Relaxed structures: GaAl2BN4

In GaAl2BN4, every N atom was replaced by P, As or Sb. Each began in the structure of GaAl2BN4, and the atoms and the lattice relaxed within its symmetry.

GaAl2BN4 (Pm), relaxed in r2SCAN (our DFT code):
{"group": "Pm", "cell": {"a": 4.243, "b": 2.981, "c": 5.968, "beta": 90.03}, "sites": [["Al", "1a", 0.9929, 0, 0.0025], ["Al", "1b", 0.5002, 0.5, 0.2661], ["B", "1a", 0.0195, 0, 0.4977], ["Ga", "1b", 0.5013, 0.5, 0.7335], ["N", "1a", 0.214, 0, 0.7231], ["N", "1a", 0.2319, 0, 0.2774], ["N", "1b", 0.7355, 0.5, 0.0063], ["N", "1b", 0.8046, 0.5, 0.4934]]}

GaAl2BN4 (Pm), relaxed in PBEsol (our DFT code):
{"group": "Pm", "cell": {"a": 4.246, "b": 2.975, "c": 5.976, "beta": 90.03}, "sites": [["Al", "1a", 0.9943, 0, 0.0024], ["Al", "1b", 0.5005, 0.5, 0.2667], ["B", "1a", 0.0181, 0, 0.4977], ["Ga", "1b", 0.5016, 0.5, 0.733], ["N", "1a", 0.2136, 0, 0.7219], ["N", "1a", 0.2304, 0, 0.2787], ["N", "1b", 0.7343, 0.5, 0.0059], ["N", "1b", 0.8072, 0.5, 0.4937]]}

GaAl2BN4 (Pm), relaxed in LDA (VASP):
{"group": "Pm", "cell": {"a": 4.218, "b": 2.955, "c": 5.937, "beta": 90.03}, "sites": [["Al", "1a", 0.9948, 0, 0.0022], ["Al", "1b", 0.5004, 0.5, 0.2667], ["B", "1a", 0.0174, 0, 0.4978], ["Ga", "1b", 0.5016, 0.5, 0.7332], ["N", "1a", 0.2143, 0, 0.7218], ["N", "1a", 0.2302, 0, 0.2786], ["N", "1b", 0.7342, 0.5, 0.0056], ["N", "1b", 0.8071, 0.5, 0.4941]]}

GaAl2BN4 (Pm), relaxed in optPBE-vdW (VASP):
{"group": "Pm", "cell": {"a": 4.285, "b": 3.008, "c": 6.019, "beta": 90.03}, "sites": [["Al", "1a", 0.9929, 0, 0.0028], ["Al", "1b", 0.5002, 0.5, 0.2662], ["B", "1a", 0.0196, 0, 0.4973], ["Ga", "1b", 0.5014, 0.5, 0.7335], ["N", "1a", 0.2118, 0, 0.7227], ["N", "1a", 0.2323, 0, 0.2778], ["N", "1b", 0.7362, 0.5, 0.0072], ["N", "1b", 0.8057, 0.5, 0.4924]]}

GaAl2BN4 (Pm), relaxed in r2SCAN+SOC (our DFT code):
{"group": "Pm", "cell": {"a": 4.243, "b": 2.981, "c": 5.968, "beta": 90.03}, "sites": [["Al", "1a", 0.9929, 0, 0.0025], ["Al", "1b", 0.5003, 0.5, 0.2661], ["B", "1a", 0.0195, 0, 0.4977], ["Ga", "1b", 0.5013, 0.5, 0.7335], ["N", "1a", 0.214, 0, 0.7231], ["N", "1a", 0.2319, 0, 0.2774], ["N", "1b", 0.7355, 0.5, 0.0063], ["N", "1b", 0.8046, 0.5, 0.4934]]}

GaAl2BN4 (Pm), relaxed in HSE06 (our DFT code):
{"group": "Pm", "cell": {"a": 4.235, "b": 2.973, "c": 5.962, "beta": 90.02}, "sites": [["Al", "1a", 0.9935, 0, 0.0027], ["Al", "1b", 0.5007, 0.5, 0.2663], ["B", "1a", 0.0186, 0, 0.4976], ["Ga", "1b", 0.5012, 0.5, 0.7332], ["N", "1a", 0.2137, 0, 0.7226], ["N", "1a", 0.2316, 0, 0.278], ["N", "1b", 0.735, 0.5, 0.0061], ["N", "1b", 0.8058, 0.5, 0.4935]]}

GaAl2BP4 (Pm), relaxed in r2SCAN (our DFT code):
{"group": "Pm", "cell": {"a": 5.285, "b": 3.675, "c": 7.435, "beta": 90.11}, "sites": [["Al", "1a", 0.997, 0, 0.0003], ["Al", "1b", 0.5016, 0.5, 0.2677], ["B", "1a", 0.0112, 0, 0.502], ["Ga", "1b", 0.5014, 0.5, 0.7294], ["P", "1a", 0.2276, 0, 0.2798], ["P", "1a", 0.2292, 0, 0.7223], ["P", "1b", 0.7272, 0.5, 0.9987], ["P", "1b", 0.8049, 0.5, 0.4998]]}

GaAl2BP4 (Pm), relaxed in PBEsol (our DFT code):
{"group": "Pm", "cell": {"a": 5.275, "b": 3.655, "c": 7.416, "beta": 90.11}, "sites": [["Al", "1a", 0.9981, 0, 0.0005], ["Al", "1b", 0.5022, 0.5, 0.2687], ["B", "1a", 0.01, 0, 0.5023], ["Ga", "1b", 0.5017, 0.5, 0.7277], ["P", "1a", 0.2261, 0, 0.2816], ["P", "1a", 0.2284, 0, 0.7212], ["P", "1b", 0.7253, 0.5, 0.9981], ["P", "1b", 0.8081, 0.5, 0.4999]]}

GaAl2BP4 (Pm), relaxed in LDA (VASP):
{"group": "Pm", "cell": {"a": 5.244, "b": 3.635, "c": 7.375, "beta": 90.11}, "sites": [["Al", "1a", 0.9983, 0, 0.0002], ["Al", "1b", 0.5021, 0.5, 0.2687], ["B", "1a", 0.0098, 0, 0.5025], ["Ga", "1b", 0.5018, 0.5, 0.7278], ["P", "1a", 0.2257, 0, 0.2816], ["P", "1a", 0.2294, 0, 0.7211], ["P", "1b", 0.725, 0.5, 0.9977], ["P", "1b", 0.8079, 0.5, 0.5003]]}

GaAl2BP4 (Pm), relaxed in optPBE-vdW (VASP):
{"group": "Pm", "cell": {"a": 5.329, "b": 3.708, "c": 7.488, "beta": 90.11}, "sites": [["Al", "1a", 0.9962, 0, 0.0006], ["Al", "1b", 0.5013, 0.5, 0.268], ["B", "1a", 0.012, 0, 0.5013], ["Ga", "1b", 0.5013, 0.5, 0.7294], ["P", "1a", 0.2272, 0, 0.7223], ["P", "1a", 0.2284, 0, 0.2797], ["P", "1b", 0.7278, 0.5, 0.9999], ["P", "1b", 0.8057, 0.5, 0.4987]]}

GaAl2BP4 (Pm), relaxed in r2SCAN+SOC (our DFT code):
{"group": "Pm", "cell": {"a": 5.285, "b": 3.675, "c": 7.435, "beta": 90.11}, "sites": [["Al", "1a", 0.997, 0, 0.0003], ["Al", "1b", 0.5016, 0.5, 0.2676], ["B", "1a", 0.0111, 0, 0.502], ["Ga", "1b", 0.5014, 0.5, 0.7294], ["P", "1a", 0.2276, 0, 0.2799], ["P", "1a", 0.2292, 0, 0.7223], ["P", "1b", 0.7272, 0.5, 0.9987], ["P", "1b", 0.8048, 0.5, 0.4998]]}

GaAl2BAs4 (Pm), relaxed in r2SCAN (our DFT code):
{"group": "Pm", "cell": {"a": 5.495, "b": 3.834, "c": 7.734, "beta": 90.11}, "sites": [["Al", "1a", 0.9954, 0, 0.0005], ["Al", "1b", 0.5009, 0.5, 0.2666], ["As", "1a", 0.2296, 0, 0.2774], ["As", "1a", 0.2307, 0, 0.7249], ["As", "1b", 0.7282, 0.5, 0.9992], ["As", "1b", 0.8023, 0.5, 0.4993], ["B", "1a", 0.0114, 0, 0.5018], ["Ga", "1b", 0.5016, 0.5, 0.7304]]}

GaAl2BAs4 (Pm), relaxed in PBEsol (our DFT code):
{"group": "Pm", "cell": {"a": 5.489, "b": 3.818, "c": 7.721, "beta": 90.1}, "sites": [["Al", "1a", 0.9962, 0, 0.0007], ["Al", "1b", 0.5014, 0.5, 0.2677], ["As", "1a", 0.2282, 0, 0.279], ["As", "1a", 0.23, 0, 0.7238], ["As", "1b", 0.7262, 0.5, 0.9986], ["As", "1b", 0.8056, 0.5, 0.4994], ["B", "1a", 0.0106, 0, 0.5021], ["Ga", "1b", 0.5018, 0.5, 0.7287]]}

GaAl2BAs4 (Pm), relaxed in LDA (VASP):
{"group": "Pm", "cell": {"a": 5.456, "b": 3.796, "c": 7.678, "beta": 90.11}, "sites": [["Al", "1a", 0.9966, 0, 0.0004], ["Al", "1b", 0.5014, 0.5, 0.2676], ["As", "1a", 0.2279, 0, 0.279], ["As", "1a", 0.231, 0, 0.7238], ["As", "1b", 0.726, 0.5, 0.9981], ["As", "1b", 0.8051, 0.5, 0.4998], ["B", "1a", 0.0101, 0, 0.5024], ["Ga", "1b", 0.5019, 0.5, 0.7288]]}

GaAl2BAs4 (Pm), relaxed in optPBE-vdW (VASP):
{"group": "Pm", "cell": {"a": 5.57, "b": 3.889, "c": 7.835, "beta": 90.1}, "sites": [["Al", "1a", 0.9946, 0, 0.0008], ["Al", "1b", 0.5007, 0.5, 0.2671], ["As", "1a", 0.229, 0, 0.7249], ["As", "1a", 0.2305, 0, 0.2773], ["As", "1b", 0.7285, 0.5, 0.0002], ["As", "1b", 0.8033, 0.5, 0.4984], ["B", "1a", 0.012, 0, 0.5011], ["Ga", "1b", 0.5016, 0.5, 0.7301]]}

GaAl2BAs4 (Pm), relaxed in r2SCAN+SOC (our DFT code):
{"group": "Pm", "cell": {"a": 5.495, "b": 3.834, "c": 7.734, "beta": 90.11}, "sites": [["Al", "1a", 0.9955, 0, 0.0005], ["Al", "1b", 0.5009, 0.5, 0.2666], ["As", "1a", 0.2296, 0, 0.2774], ["As", "1a", 0.2307, 0, 0.7249], ["As", "1b", 0.7282, 0.5, 0.9992], ["As", "1b", 0.8022, 0.5, 0.4993], ["B", "1a", 0.0114, 0, 0.5018], ["Ga", "1b", 0.5016, 0.5, 0.7304]]}

GaAl2BAs4 (Pm), relaxed in HSE06 (our DFT code):
{"group": "Pm", "cell": {"a": 5.502, "b": 3.828, "c": 7.735, "beta": 90.09}, "sites": [["Al", "1a", 0.996, 0, 0.0007], ["Al", "1b", 0.5012, 0.5, 0.2672], ["As", "1a", 0.2292, 0, 0.2783], ["As", "1a", 0.2296, 0, 0.724], ["As", "1b", 0.7279, 0.5, 0.9994], ["As", "1b", 0.8038, 0.5, 0.4991], ["B", "1a", 0.0107, 0, 0.5015], ["Ga", "1b", 0.5016, 0.5, 0.7299]]}

GaAl2BSb4 (Pm), relaxed in r2SCAN (our DFT code):
{"group": "Pm", "cell": {"a": 5.969, "b": 4.174, "c": 8.419, "beta": 90.11}, "sites": [["Al", "1a", 0.9963, 0, 0.0001], ["Al", "1b", 0.5009, 0.5, 0.2663], ["B", "1a", 0.0091, 0, 0.5025], ["Ga", "1b", 0.5014, 0.5, 0.7303], ["Sb", "1a", 0.2301, 0, 0.2767], ["Sb", "1a", 0.2341, 0, 0.7258], ["Sb", "1b", 0.7276, 0.5, 0.9979], ["Sb", "1b", 0.8003, 0.5, 0.5004]]}

GaAl2BSb4 (Pm), relaxed in PBEsol (our DFT code):
{"group": "Pm", "cell": {"a": 5.948, "b": 4.148, "c": 8.381, "beta": 90.1}, "sites": [["Al", "1a", 0.9969, 0, 0.0004], ["Al", "1b", 0.5015, 0.5, 0.2673], ["B", "1a", 0.0085, 0, 0.5028], ["Ga", "1b", 0.5016, 0.5, 0.7286], ["Sb", "1a", 0.2289, 0, 0.2781], ["Sb", "1a", 0.2334, 0, 0.725], ["Sb", "1b", 0.7258, 0.5, 0.9973], ["Sb", "1b", 0.8034, 0.5, 0.5003]]}

GaAl2BSb4 (Pm), relaxed in LDA (VASP):
{"group": "Pm", "cell": {"a": 5.914, "b": 4.126, "c": 8.34, "beta": 90.1}, "sites": [["Al", "1a", 0.9974, 0, 0], ["Al", "1b", 0.5016, 0.5, 0.2672], ["B", "1a", 0.0079, 0, 0.5032], ["Ga", "1b", 0.5017, 0.5, 0.7287], ["Sb", "1a", 0.2285, 0, 0.2781], ["Sb", "1a", 0.2347, 0, 0.7251], ["Sb", "1b", 0.7254, 0.5, 0.9967], ["Sb", "1b", 0.8029, 0.5, 0.501]]}

GaAl2BSb4 (Pm), relaxed in optPBE-vdW (VASP):
{"group": "Pm", "cell": {"a": 6.046, "b": 4.23, "c": 8.521, "beta": 90.1}, "sites": [["Al", "1a", 0.9955, 0, 0.0004], ["Al", "1b", 0.5009, 0.5, 0.2669], ["B", "1a", 0.0097, 0, 0.5018], ["Ga", "1b", 0.5013, 0.5, 0.7301], ["Sb", "1a", 0.2309, 0, 0.2765], ["Sb", "1a", 0.2326, 0, 0.7258], ["Sb", "1b", 0.7277, 0.5, 0.9988], ["Sb", "1b", 0.8015, 0.5, 0.4997]]}

GaAl2BSb4 (Pm), relaxed in r2SCAN+SOC (our DFT code):
{"group": "Pm", "cell": {"a": 5.969, "b": 4.173, "c": 8.418, "beta": 90.11}, "sites": [["Al", "1a", 0.9964, 0, 0], ["Al", "1b", 0.501, 0.5, 0.2663], ["B", "1a", 0.0091, 0, 0.5024], ["Ga", "1b", 0.5014, 0.5, 0.7304], ["Sb", "1a", 0.2301, 0, 0.2766], ["Sb", "1a", 0.234, 0, 0.7258], ["Sb", "1b", 0.7277, 0.5, 0.9979], ["Sb", "1b", 0.8002, 0.5, 0.5004]]}

GaAl2BSb4 (Pm), relaxed in HSE06 (our DFT code):
{"group": "Pm", "cell": {"a": 5.968, "b": 4.158, "c": 8.4, "beta": 90.09}, "sites": [["Al", "1a", 0.9969, 0, 0.0002], ["Al", "1b", 0.5012, 0.5, 0.2668], ["B", "1a", 0.0086, 0, 0.5021], ["Ga", "1b", 0.5016, 0.5, 0.7301], ["Sb", "1a", 0.2297, 0, 0.2774], ["Sb", "1a", 0.2328, 0, 0.725], ["Sb", "1b", 0.7275, 0.5, 0.9983], ["Sb", "1b", 0.8017, 0.5, 0.5001]]}
